Relaxed structures: SiC

Biaxial strain was applied to SiC in the (0001) plane. Positive strain is tensile. The atoms and the rest of the lattice relaxed, so that the only stress is the imposed one.

SiC (P63mc), -1.6% biaxial strain in the (0001) plane, relaxed in PBE (VASP):
{"group": "P6_3mc", "cell": {"a": 3.044, "c": 10.16}, "sites": [["C", "2a", 0, 0, 0.0009], ["C", "2b", "1/3", "2/3", 0.2504], ["Si", "2a", 0, 0, 0.1874], ["Si", "2b", "1/3", "2/3", 0.4374]]}

SiC (P63mc), -2.4% biaxial strain in the (0001) plane, other dimensions held, relaxed in PBE (VASP):
{"group": "P6_3mc", "cell": {"a": 3.02, "c": 10.129}, "sites": [["C", "2a", 0, 0, 0.0011], ["C", "2b", "1/3", "2/3", 0.2506], ["Si", "2a", 0, 0, 0.1872], ["Si", "2b", "1/3", "2/3", 0.4372]]}
